Monoclinic Dy4MnS7 from first principles

The starting structure is Materials Project mp-1225337.

VASP relaxed the atoms and the lattice in PBE, with PBE PAW potentials (S, Mn_pv, Dy_3), a 520 eV cutoff, Gaussian smearing of 0.05 eV and 4×3×2 k-points along the computed cell's own vectors. The spins are collinear and spin–orbit coupling is left out, so no moment has an orbital part. An atom's moment is the part within a sphere round it, so the atoms' moments needn't add up to the cell's. In a test, such moments on V to Ni lay typically 0.2 to 0.4 μB from measured ordered moments. In a test, a search of spin orders like the one below ended with antiparallel spins for three in four known antiferromagnets, and with parallel ones for seven in eight ferromagnets.

Computing times, on virtual CPUs of a shared server
Method | k-points | Work | Runs | Total CPU time
PBE (VASP) | 4×3×2 | 1 cell of 24 atoms, relaxed | 11 | 20 h
A total includes any relaxation, mostly from another method's geometry, and further runs for band edges, spin states, other properties or references, whose cells and meshes can differ.

The 4f electrons of Dy are frozen in the core, as in Dy³⁺, so no computed moment includes theirs. By Hund's rules the free ion has 10 μB, from spin and orbit together, and a crystal's field can lower that. The PBE formation energy is against the pure elements, each relaxed by the same method. It includes the fitted corrections of Wang et al. (2021) that the Materials Project uses: −0.503 eV for each S. In a test on known compounds, such values lay typically 0.05 eV per atom from measured enthalpies, and over 0.18 in one case of ten. It doesn't show whether the crystal is stable against other compounds.

Property | Method and value
Net spin moment of the 24-atom cell, without the 4f electrons of Dy | PBE gives 0.00 μB
Formation energy | PBE gives −2.089 eV/atom
Volume | PBE gives 21.97 Å³ per atom

In PBE the state given has antiparallel spins that cancel, and a gap at the computed k-points. Its spins started with sizes of 5 μB on Mn. The cell was doubled to hold this order. The crystal was first relaxed from a start with parallel spins, and two other patterns of signs were then tried at that geometry. The lower lay 20 meV per atom of Mn below the first state, so it was relaxed in its turn and is the one given. The first had parallel spins, with a net moment of 10.00 μB for this cell. An order that wasn't tried may lie lower. The relaxation kept the symmetry of the atoms and their starting spins. Any distortions of under 0.02 Å were then averaged out.

The crystal is monoclinic (Cm). Its 24-atom cell in POSCAR format:
Dy4MnS7
1.0
6.2638 -1.9035 -0.0111
0 7.6141 0
-2.988 0 11.061
S Mn Dy
14 2 8
Direct
0.493 0.3733 0.3608
0.5429 0.1357 0.6469
0.6709 0.1677 0.947
0.3149 0.3287 0.0509
0.0661 0.0165 0.7745
0.9231 0.4808 0.2158
0.0057 0.2514 0.5138
0.493 0.8733 0.3608
0.5429 0.6357 0.6469
0.6709 0.6677 0.947
0.3149 0.8287 0.0509
0.0661 0.5165 0.7745
0.9231 0.9808 0.2158
0.0057 0.7514 0.5138
0.7716 0.4429 0.5781
0.7716 0.9429 0.5781
0.3793 0.3448 0.7892
0.6082 0.1521 0.1957
0.9934 0.4984 0.9933
0.2309 0.0577 0.4339
0.3793 0.8448 0.7892
0.6082 0.6521 0.1957
0.9934 0.9984 0.9933
0.2309 0.5577 0.4339

Spin moments in μB, without the 4f electrons of Dy, in the same order of atoms:
PBE: 0.02 0.00 0.00 0.00 −0.02 0.00 0.00 −0.02 0.00 0.00 0.00 0.02 0.00 0.00 4.28 −4.28 −0.03 0.00 0.01 0.04 0.03 0.00 −0.01 −0.04